Relaxed structures: Ba2In3Bi2

The outermost plane of Bi on both faces of a (100) film of Ba2In3Bi2 was replaced by As, Sb or Pb. The film has 14 atoms in its cell. They relaxed, at the in-plane lattice that an earlier step gave it.

A (100) film of Ba2In3Bi2, about 12 Å thick (on the ordered crystal's own axes), relaxed in PBEsol:
14
Lattice="5.2763 0 0 0 7.5502 0 0 0 22.4754" pbc="T T F"
Bi 0 4.354 6.448
Ba 0 0.487 6.706
In 2.638 2.995 7.14
In 2.638 5.794 8.231
In 2.638 1.099 9.401
Ba 0 3.582 9.993
Bi 0 7.207 10.115
Bi 2.638 2.884 12.36
Ba 2.638 6.508 12.483
In 0 1.441 13.074
In 0 4.296 14.244
In 0 7.095 15.336
Ba 2.638 2.053 15.77
Bi 2.638 5.736 16.028

A (100) film of Ba2In3Bi2, about 12 Å thick (on the ordered crystal's own axes), with As for the outermost Bi, relaxed in PBEsol:
14
Lattice="5.2763 0 0 0 7.5502 0 0 0 22.5752" pbc="T T F"
Ba 0 0.348 6.764
In 2.638 2.894 6.803
As 0 4.231 6.935
In 2.638 5.681 7.925
In 2.638 1.065 9.318
Ba 0 3.502 10.032
Bi 0 7.214 10.217
Bi 2.638 2.876 12.358
Ba 2.638 6.588 12.543
In 0 1.475 13.257
In 0 4.409 14.65
As 2.638 5.859 15.64
Ba 2.638 2.192 15.811
In 0 7.196 15.772

A (100) film of Ba2In3Bi2, about 12 Å thick (on the ordered crystal's own axes), with Sb for the outermost Bi, relaxed in PBEsol:
14
Lattice="5.2763 0 0 0 7.5502 0 0 0 22.5752" pbc="T T F"
Ba 0 0.359 6.746
Sb 0 4.262 6.707
In 2.638 2.796 6.812
In 2.638 5.668 8.042
In 2.638 1.075 9.359
Ba 0 3.522 10.053
Bi 0 7.203 10.205
Bi 2.638 2.887 12.37
Ba 2.638 6.568 12.522
In 0 1.465 13.216
In 0 4.422 14.533
Ba 2.638 2.181 15.83
In 0 7.294 15.763
Sb 2.638 5.828 15.868

A (100) film of Ba2In3Bi2, about 12 Å thick (on the ordered crystal's own axes), with Pb for the outermost Bi, relaxed in PBEsol:
14
Lattice="5.2763 0 0 0 7.5502 0 0 0 22.5752" pbc="T T F"
Pb 0 4.666 6.588
Ba 0 0.768 6.711
In 2.638 3.209 7.331
In 2.638 6.033 8.199
In 2.638 1.206 9.505
Bi 0 7.207 10.024
Ba 0 3.577 10.145
Ba 2.638 6.514 12.43
Bi 2.638 2.883 12.551
In 0 1.334 13.07
In 0 4.057 14.376
In 0 6.881 15.245
Ba 2.638 1.772 15.864
Pb 2.638 5.425 15.987
